Hexagonal HgZn2Te3 from first principles

HgZn2Te3 was modelled from CdZn2Te3 (P63mc; itself made from ZnTe by substitution) by replacing Cd by Hg.

Our DFT code relaxed the cell in PBEsol, with our DFT code's soft PAW datasets, plane waves to 420 eV, Gaussian smearing of 0.02 eV. That geometry also served for the hybrid HSE06@PBE (GPAW). A copy was also relaxed with the machine-learned potential MACE-MPA-0.

Computing times, on virtual CPUs of a shared Intel Xeon (Granite Rapids) server
Method | k-points | One run
PBEsol (our DFT code) | 6×6×1 | 1.7 min on 1 CPU
r2SCAN (our DFT code) | 6×6×1 | 57 s on 1 CPU
HSE06@PBE (GPAW) | 4×4×1 | not given
MACE-MPA-0 | n/a | under 1 s on 1 CPU
One run is the wall time to compute the 12-atom cell from scratch, at fixed geometry with those k-points, plus any analysis of its bands, orbitals and charges, which differs between methods.

Spin-orbit coupling is left out of the properties listed below, though the crystal holds Hg and Te.

The crystal is hexagonal (P63mc). Its primitive cell in POSCAR format:
HgZn2Te3
1.0
4.378 0 0
-2.189 -3.7914 0
0 0 -21.7063
Zn Hg Te
4 2 6
Direct
0.3333 0.6667 0.8305
0.6667 0.3333 0.6705
0.6667 0.3333 0.3305
0.3333 0.6667 0.1705
0.6667 0.3333 0.997
0.3333 0.6667 0.497
0.6667 0.3333 0.8688
0.3333 0.6667 0.7089
0.6667 0.3333 0.5495
0.3333 0.6667 0.3688
0.6667 0.3333 0.2089
0.3333 0.6667 0.0495

Zn has 4 Te at 2.63 to 2.66 Å; Hg has 4 Te at 2.77 to 2.78 Å.

Property | Method and value
Band gap (eV) | PBEsol gives 0.26, HSE06@PBE gives 1.12
Formation energy (eV/atom) | PBEsol gives −0.287, MACE-MPA-0 gives −0.377
Volume per atom (Å³) | PBEsol gives 30.02, MACE-MPA-0 gives 32.10
Bulk modulus (GPa) | PBEsol gives 46, MACE-MPA-0 gives 42

The PBEsol gap is so narrow that the bands may be crossed or inverted.

At 0 K, PBEsol finds no imaginary vibration at the zone centre.